Orthorhombic Mo2WAl9 from first principles

Mo2WAl9 was built from NbAl3 (I4/mmm) by replacing 66.7% of the Nb by Mo in an ordered pattern, then replacing Nb by W.

How was it computed?
r2SCAN: meta-GGA DFT (our DFT code), gave the structure
HSE06: hybrid DFT (our DFT code), relaxed for itself
PBEsol: plane-wave DFT (our DFT code), relaxed for itself

Computing times, on virtual CPUs of a shared AMD EPYC server
Method | k-points | One run
r2SCAN (our DFT code) | 7×7×7 | 61 s on 1 CPU
PBEsol (our DFT code) | 7×7×7 | 33 s on 1 CPU
SCAN (VASP) | 7×7×7 | not given
HSE06 (our DFT code) | 7×7×7 | 48 s on 8 CPUs
HISS (our DFT code) | 7×7×7 | 55 s on 8 CPUs
PBEsol+DMFT (w2dynamics) | 8×8×8 | not given
One run is the wall time to compute the 12-atom cell from scratch, at fixed geometry with those k-points, plus any analysis of its bands, orbitals and charges, which differs between methods. DMFT's k-points and times are for primitive cells, which can have fewer atoms, and one run covers its bands and all the iterations of its loop.

A machine-learned potential finds that this structure, once disturbed, distorts and gains at least 11 meV per atom. HSE06 tends to make a metal's bands too wide and its moments too large, so a GGA is often nearer to measurement. The density of states is a broadened average over interpolated bands, and can be 20% or more from the value at the Fermi level itself.

Where are the atoms?
data_Mo2WAl9
_symmetry_space_group_name_H-M 'Fmmm'
_symmetry_Int_Tables_number 69
_cell_length_a 5.325
_cell_length_b 8.294
_cell_length_c 16.24
_cell_angle_alpha 90
_cell_angle_beta 90
_cell_angle_gamma 90
loop_
_atom_site_label
_atom_site_fract_x
_atom_site_fract_y
_atom_site_fract_z
Al1 0 0 0.3276
Al2 0 0 0
Al3 0.25 0.25 0.0834
Al4 0.25 0.25 0.25
Mo1 0 0 0.155
W1 0 0 0.5

What is known of its stability?
At 0 K, r2SCAN finds it unstable, with imaginary vibration at the zone centre (down to 69i cm⁻¹).

What does the calculation predict?
Method | Formation energy (eV/atom) | Volume per atom (Å³) | Density of states within 0.4 eV of E_F (states/eV per atom) | Highest phonon at Γ (cm⁻¹)
r2SCAN | −0.249 | 14.94 | 0.39 | 426
HSE06 | −0.249 | 14.92 | 0.27 | n/a
PBEsol | −0.212 | 14.89 | 0.44 | 420

It has no band gap in r2SCAN. It has none in HSE06 or HISS either. Dynamical mean-field theory (PBEsol+DMFT in w2dynamics; U = 3.2 eV and J = 0.53 eV on Mo d) describes the paramagnet at 600 K. Such results depend on U and J. The paramagnet is a Fermi liquid. It has a mass enhancement of 1.2 and no large unscreened d moment.